Relaxed structures: CuAl3

In CuAl3, every Cu atom was replaced by Co, Rh, Ag or Pt. Each began in the structure of CuAl3, and the atoms and the lattice relaxed within its symmetry.

RhAl3 (P4/mmm), relaxed in PBE (VASP):
{"group": "P4/mmm", "cell": {"a": 2.855, "c": 7.521}, "sites": [["Al", "1b", 0, 0, 0.5], ["Al", "2h", 0.5, 0.5, 0.2167], ["Rh", "1a", 0, 0, 0]]}

PtAl3 (P4/mmm), relaxed in PBE (VASP):
{"group": "P4/mmm", "cell": {"a": 2.839, "c": 7.794}, "sites": [["Al", "1b", 0, 0, 0.5], ["Al", "2h", 0.5, 0.5, 0.2296], ["Pt", "1a", 0, 0, 0]]}

PtAl3 (P4/mmm), held on the lattice of CuAl3, relaxed in PBE (VASP):
{"group": "P4/mmm", "cell": {"a": 2.797, "c": 7.72}, "sites": [["Al", "1b", 0, 0, 0.5], ["Al", "2h", 0.5, 0.5, 0.2324], ["Pt", "1a", 0, 0, 0]]}

PtAl3 (P4/mmm), held on the lattice of CuAl3, relaxed in PBEsol (GPAW):
{"group": "P4/mmm", "cell": {"a": 2.78, "c": 7.636}, "sites": [["Al", "1b", 0, 0, 0.5], ["Al", "2h", 0.5, 0.5, 0.2323], ["Pt", "1a", 0, 0, 0]]}
